Relaxed structures: InBSb2

In InBSb2, every In atom was replaced by Al or Ga. Each began in the structure of InBSb2, and the atoms and the lattice relaxed within its symmetry.

InBSb2 (R3m), unstable to distortion according to a learned potential, relaxed in PBE (SIESTA):
{"group": "R3m", "cell": {"a": 4.192, "c": 21.559}, "sites": [["B", "3a", 0, 0, 0.4986], ["In", "3a", 0, 0, 0.9961], ["Sb", "3a", 0, 0, 0.3919], ["Sb", "3a", 0, 0, 0.8633]]}

AlBSb2 (R3m), relaxed in r2SCAN (VASP):
{"group": "R3m", "cell": {"a": 4.032, "c": 20.303}, "sites": [["Al", "3a", 0, 0, 0.9988], ["B", "3a", 0, 0, 0.4986], ["Sb", "3a", 0, 0, 0.3856], ["Sb", "3a", 0, 0, 0.867]]}

AlBSb2 (R3m), relaxed in PBE (SIESTA):
{"group": "R3m", "cell": {"a": 4.075, "c": 20.499}, "sites": [["Al", "3a", 0, 0, 0.0013], ["B", "3a", 0, 0, 0.5012], ["Sb", "3a", 0, 0, 0.1332], ["Sb", "3a", 0, 0, 0.6142]]}

GaBSb2 (R3m), relaxed in r2SCAN (VASP):
{"group": "R3m", "cell": {"a": 4.021, "c": 20.027}, "sites": [["B", "3a", 0, 0, 0.501], ["Ga", "3a", 0, 0, 0.0011], ["Sb", "3a", 0, 0, 0.1325], ["Sb", "3a", 0, 0, 0.6154]]}

GaBSb2 (R3m), relaxed in PBE (SIESTA):
{"group": "R3m", "cell": {"a": 4.076, "c": 20.353}, "sites": [["B", "3a", 0, 0, 0.499], ["Ga", "3a", 0, 0, 0.9986], ["Sb", "3a", 0, 0, 0.3854], ["Sb", "3a", 0, 0, 0.867]]}

GaBSb2 (R3m), held on the lattice of InBSb2, relaxed in r2SCAN (VASP):
{"group": "R3m", "cell": {"a": 4.146, "c": 21.196}, "sites": [["B", "3a", 0, 0, 0.5025], ["Ga", "3a", 0, 0, 0], ["Sb", "3a", 0, 0, 0.1326], ["Sb", "3a", 0, 0, 0.6148]]}

GaBSb2 (R3m), held on the lattice of InBSb2, relaxed in PBE (SIESTA):
{"group": "R3m", "cell": {"a": 4.192, "c": 21.56}, "sites": [["B", "3a", 0, 0, 0.4973], ["Ga", "3a", 0, 0, 0.9996], ["Sb", "3a", 0, 0, 0.3864], ["Sb", "3a", 0, 0, 0.8667]]}
